Relaxed structures: Ti2SiGe

Films of Ti2SiGe with (100) faces were cut to different thicknesses. Each has the bulk's composition, and bare surfaces. Indices refer to the conventional cell of the ordered crystal (C2/m). The in-plane lattice was held at the bulk's, and all atoms relaxed.

The (100) surface of Ti2SiGe (C2/m), 4.4 Å film, relaxed in PBEsol (GPAW):
8
Lattice="7.527 0 0 0 3.6417 0 0 0 15.2133" pbc="T T F"
Ge 2.183 0 6.512
Ti 0.283 1.821 6.565
Ti 4.082 1.821 6.565
Si 5.946 0 6.686
Si 5.946 1.821 8.527
Ti 0.283 0 8.649
Ti 4.082 0 8.649
Ge 2.183 1.821 8.701
